NbWCo6 (P-6m2)

The starting structure is that of NbCo3 (P6_3/mmc), with 1/2 of the Nb replaced by W in one ordered arrangement.

Method
PBEsol: plane-wave DFT (VASP), gave the structure
MACE-MPA-0: machine-learned potential, relaxed for itself
r2SCAN+rVV10: meta-GGA DFT (VASP), at the PBEsol geometry

Computing times, on virtual CPUs of a shared server
Method | k-points | One run
PBEsol (VASP) | 9×9×9 | 3.2 min on 1 CPU
r2SCAN+rVV10 (VASP) | 9×9×9 | 8 min on 2 CPUs
MACE-MPA-0 | n/a | under 1 s on 1 CPU
One run is the wall time to compute the 8-atom cell from scratch, at fixed geometry with those k-points, plus any analysis of its bands, orbitals and charges, which differs between methods.

The density of states is a broadened average over interpolated bands, and can be 20% or more from the value at the Fermi level itself. The properties listed below are for a state with no moment on Co.

Structure
The crystal is hexagonal, P-6m2 (No. 187), with a = 5.066 Å, c = 4.062 Å. Its sites are Co 3k (0.3161, 0.1581, 1/2), 3j (0.1610, 0.3220, 0); Nb 1e (2/3, 1/3, 0); W 1d (1/3, 2/3, 1/2).

Properties
Property | PBEsol | MACE-MPA-0 | r2SCAN+rVV10
Formation energy (eV/atom) | −0.188 | −0.103 | n/a
Volume per atom (Å³) | 11.29 | 11.92 | n/a
Bulk modulus (GPa) | 290 | 249 | n/a
Density of states at E_F (states/eV per atom) | 0.97 | n/a | 0.89
Shear modulus (GPa) | 145 | 112 | n/a
Highest phonon at Γ (cm⁻¹) | 312 | 265 | n/a

It has no band gap in PBEsol, and the states at the Fermi level are mainly Co d.

Stability
At 0 K, PBEsol finds no imaginary vibration at the zone centre.